Crystal record: ZrTiSi (I4/mmm)

The starting structure is a calculated one from the Alexandria database (agm002242672).

How was it computed?
We optimised the atoms and lattice with plane-wave r2SCAN in our DFT code, keeping the symmetry. For comparison we relaxed it with the hybrid HSE06 (our DFT code).

Computing times, on virtual CPUs of a shared AMD EPYC server
Method | k-points | One run
r2SCAN (our DFT code) | 10×10×10 | 44 s on 1 CPU
OFR2 (VASP) | 10×10×10 | not given
r2SCAN+SOC (our DFT code) | 10×10×10 | 1.7 min on 4 CPUs
HSE03 (our DFT code) | 8×8×8 | 32 s on 6 CPUs
HSE06 (our DFT code) | 8×8×8 | 37 s on 6 CPUs
PBEsol+DMFT (w2dynamics) | 10×10×10 | not given
One run is the wall time to compute the 6-atom cell from scratch, at fixed geometry with those k-points, plus any analysis of its bands, orbitals and charges, which differs between methods. DMFT's k-points and times are for primitive cells, which can have fewer atoms, and one run covers its bands and all the iterations of its loop.

The plasma energy is the unscreened one, from the bands' slopes on the Fermi surface, which was sampled on a fine grid of its own, and not on the k-mesh. It is not the plasmon's energy, which is shifted by transitions between bands. Among metals that have been measured, Drude fits to optical data mostly come within 10% of such values for simple and noble metals. They are up to about 40% lower for transition metals and their compounds, and lower still for strongly correlated ones. The mean over directions is a root mean square. The resistivity is only the part that phonons cause in a perfect, ordered crystal, by the Boltzmann equation with harmonic phonons and no thermal expansion. In tests, half of 74 compounds measured 1.1 to 2 times r2SCAN's value, or 1.2 to 2.1 times PBEsol's, in part from their defects. A quarter measured more, carbides often several times as much, and a few about a third less than was computed. The mean over directions is the inverse of the mean conductivity, and is near a polycrystal's value. HSE06 tends to make a metal's bands too wide and its moments too large, so a GGA is often nearer to measurement.

Where are the atoms?
data_ZrTiSi
_symmetry_space_group_name_H-M 'I4/mmm'
_symmetry_Int_Tables_number 139
_cell_length_a 3.778
_cell_length_b 3.778
_cell_length_c 14.755
_cell_angle_alpha 90
_cell_angle_beta 90
_cell_angle_gamma 90
loop_
_atom_site_label
_atom_site_fract_x
_atom_site_fract_y
_atom_site_fract_z
Si1 0 0 0.3699
Ti1 0 0.5 0
Zr1 0 0 0.1783

What does the calculation predict?
Formation energy (eV/atom): r2SCAN gives −0.815, HSE06 gives −0.825
Volume per atom (Å³): r2SCAN gives 17.55, HSE06 gives 17.41
Resistivity from phonons at 300 K (mean over directions), in μΩ cm: r2SCAN gives 38.8
Drude plasma energy (mean over directions), in eV: r2SCAN gives 3.97

It has no band gap in r2SCAN, and the states at the Fermi level are mainly Ti d and Zr d. It has none in HSE03 or HSE06 either. With a finer grid through the Fermi surface, r2SCAN gives a Drude plasma energy (mean over directions) of 3.89 eV. Dynamical mean-field theory (PBEsol+DMFT in w2dynamics; U = 3.7 eV and J = 0.57 eV on Ti d) describes the paramagnet at 600 K. Such results depend on U and J. The paramagnet is a Fermi liquid. It has a mass enhancement of 1.2 and no large unscreened d moment.

What is known of its stability?
At 0 K, r2SCAN finds no imaginary vibration in a supercell of 384 atoms.